Trigonal Li2MgCoF6 from first principles

The starting structure is a calculated one from the Alexandria database (agm004957215).

Structure relaxed by HSE06 in our DFT code. Relaxed separately: r2SCAN (our DFT code).

Computing times, on virtual CPUs of a shared Intel Xeon server
Method | k-points | One run
HSE06 (our DFT code) | 3×3×3 | 98 s on 1 CPU
r2SCAN (our DFT code) | 6×6×6 | 2.5 min on 1 CPU
r2SCAN+rVV10 (VASP) | 6×6×6 | not given
mBEEF (VASP) | 6×6×6 | not given
CAM-B3LYP (our DFT code) | 3×3×3 | 2.2 min on 1 CPU
RPA@r2SCAN (VASP) | n/a | not given
PBEsol+DMFT (w2dynamics) | 8×8×8 | not given
One run is the wall time to compute the 10-atom cell from scratch, at fixed geometry with those k-points, plus any analysis of its bands, orbitals and charges, which differs between methods. Semilocal runs correct the energies, forces and stresses of HSE06 (our DFT code) and CAM-B3LYP (our DFT code) for a coarse k-mesh, and a single run's time leaves them out. The RPA's time for a cell covers about twenty starts of its program, on the primitive cell and several k-meshes, which count as one run. DMFT's k-points and times are for primitive cells, which can have fewer atoms, and one run covers its bands and all the iterations of its loop.

The HSE06 k-mesh is coarse, which can put its gap about 0.05 eV off. Bulk Li2MgCoF6 was computed with parallel spins. At its relaxed geometry under PBEsol, the lower of two antiparallel starts ends within 15 meV per magnetic atom, so the true order is left open.

Property | Method and value
Band gap (eV) | HSE06 gives 5.24, r2SCAN gives 1.98
Formation energy (eV/atom) | HSE06 gives −3.090, r2SCAN gives −3.077
Spin moment per atom (μB) | HSE06 gives 0.30, r2SCAN gives 0.30
Volume per atom (Å³) | HSE06 gives 10.27, r2SCAN gives 10.08

CAM-B3LYP typically makes a semiconductor's gap 2.5 eV too wide. The hybrid CAM-B3LYP in our DFT code disagrees on the band gap, giving 8.75 eV. mBEEF typically makes a semiconductor's gap 0.5 eV too narrow. mBEEF in the program VASP disagrees on the band gap, giving 0.00 eV. The Bethe-Salpeter method HSE06+BSE in the program VASP has no result, as its attraction between an electron and a hole came out nearly as large as the gap, or larger. Dynamical mean-field theory (PBEsol+DMFT in w2dynamics; U = 8.1 eV and J = 0.88 eV on Co d; a static U of 12 eV on F p) describes the paramagnet at 600 K. Such results depend on U and J. The paramagnet is an insulator, but the Monte Carlo doesn't settle the size of its gap. It has unscreened d moments of up to 2.9 μB.

At 0 K, PBEsol in our DFT code finds no imaginary vibration at the zone centre. The RPA's numerical error is about 5 meV per atom in a crystal with a clear gap and 15 in one without (40 in a magnetic metal), or at times three times that, so it doesn't resolve smaller differences. Its formation energies count from magnetic elements whose own energies can be 0.1 to 0.2 eV per atom off. In RPA@r2SCAN (VASP), at the HSE06 geometry, this crystal's formation energy from the elements is −3.052 eV/atom.

The crystal is trigonal (R3). Its primitive cell in fractional coordinates:
a, b, c = 5.457, 5.457, 5.457 Å; α, β, γ = 55.41°, 55.41°, 55.41°
Li 0.0021 0.0021 0.0021
Li 0.5024 0.5024 0.5024
F 0.3989 0.0696 0.6972
F 0.0696 0.6972 0.3989
F 0.6972 0.3989 0.0696
F 0.5809 0.8888 0.1907
F 0.8888 0.1907 0.5809
F 0.1907 0.5809 0.8888
Mg 0.7932 0.7932 0.7932
Co 0.292 0.292 0.292